Relaxed structures: MoMnIrSi

Films of MoMnIrSi with (110) faces were cut to different thicknesses. Each has the bulk's composition, and bare surfaces. The in-plane lattice was held at the bulk's, and all atoms relaxed.

MoMnIrSi (F-43m), spin-polarized, relaxed in PBEsol (VASP):
{"group": "F-43m", "cell": {"a": 5.941}, "sites": [["Ir", "4b", 0, 0, 0.5], ["Mn", "4c", 0.25, 0.25, 0.25], ["Mo", "4a", 0, 0, 0], ["Si", "4d", 0.25, 0.25, 0.75]]}

The (110) surface of MoMnIrSi (F-43m), 4.2 Å film, spin-polarized, relaxed in r2SCAN (VASP) (doubtful):
8
Lattice="5.9932 0 0 0 4.2378 0 0 0 15.1004" pbc="T T F"
Mn 4.613 0 6.246
Si 1.387 0 6.501
Mo 2.886 2.119 6.486
Ir 0.104 2.119 6.715
Ir 3.101 0 8.385
Mo 5.882 0 8.615
Si 4.384 2.119 8.6
Mn 1.616 2.119 8.855

The (110) surface of MoMnIrSi (F-43m), 4.2 Å film, spin-polarized, relaxed in PBEsol (VASP) (doubtful):
8
Lattice="5.9408 0 0 0 4.2008 0 0 0 15.1004" pbc="T T F"
Mn 4.557 0 6.372
Si 1.393 0 6.458
Mo 2.889 2.1 6.551
Ir 0.073 2.1 6.686
Ir 3.043 0 8.414
Mo 5.859 0 8.55
Si 4.363 2.1 8.642
Mn 1.586 2.1 8.728

The (110) surface of MoMnIrSi (F-43m), 6.3 Å film, spin-polarized, relaxed in r2SCAN (VASP) (doubtful):
12
Lattice="5.9932 0 0 0 4.2378 0 0 0 17.2008" pbc="T T F"
Mn 4.509 0 6.319
Si 1.44 0 6.506
Mo 2.952 2.119 6.483
Ir 0.044 2.119 6.635
Ir 3.059 0 8.6
Mo 5.955 0 8.6
Mn 1.61 2.119 8.6
Si 4.449 2.119 8.6
Ir 0.044 2.119 10.566
Si 1.44 0 10.694
Mo 2.952 2.119 10.718
Mn 4.509 0 10.882

The (110) surface of MoMnIrSi (F-43m), 6.3 Å film, spin-polarized, relaxed in PBEsol (VASP) (doubtful):
12
Lattice="5.9408 0 0 0 4.2008 0 0 0 17.2008" pbc="T T F"
Mn 4.459 0 6.423
Si 1.436 0 6.489
Mo 2.947 2.1 6.52
Ir 0.03 2.1 6.656
Ir 3.022 0 8.6
Mo 5.918 0 8.6
Mn 1.596 2.1 8.6
Si 4.397 2.1 8.6
Ir 0.03 2.1 10.545
Si 1.436 0 10.712
Mo 2.947 2.1 10.681
Mn 4.459 0 10.778

The (110) surface of MoMnIrSi (F-43m), 8.4 Å film, spin-polarized, relaxed in r2SCAN (VASP) (doubtful):
16
Lattice="5.9932 0 0 0 4.2378 0 0 0 19.3011" pbc="T T F"
Mn 4.498 0 6.33
Si 1.41 0 6.417
Mo 2.932 2.119 6.503
Ir 0.053 2.119 6.608
Mo 0.012 0 8.561
Ir 3.023 0 8.557
Mn 1.545 2.119 8.641
Si 4.506 2.119 8.594
Si 1.51 0 10.707
Mn 4.542 0 10.66
Ir 0.027 2.119 10.744
Mo 3.008 2.119 10.74
Ir 3.05 0 12.693
Mo 5.929 0 12.798
Si 4.406 2.119 12.884
Mn 1.502 2.119 12.971

The (110) surface of MoMnIrSi (F-43m), 8.4 Å film, spin-polarized, relaxed in PBEsol (VASP) (doubtful):
16
Lattice="5.9408 0 0 0 4.2008 0 0 0 19.3011" pbc="T T F"
Si 1.425 0 6.434
Mn 4.433 0 6.409
Ir 0.028 2.1 6.641
Mo 2.923 2.1 6.557
Mo 0.006 0 8.553
Ir 3.008 0 8.579
Mn 1.549 2.1 8.633
Si 4.45 2.1 8.626
Si 1.48 0 10.675
Mn 4.52 0 10.668
Ir 0.037 2.1 10.722
Mo 2.976 2.1 10.748
Ir 2.999 0 12.66
Mo 5.893 0 12.744
Mn 1.463 2.1 12.892
Si 4.395 2.1 12.867
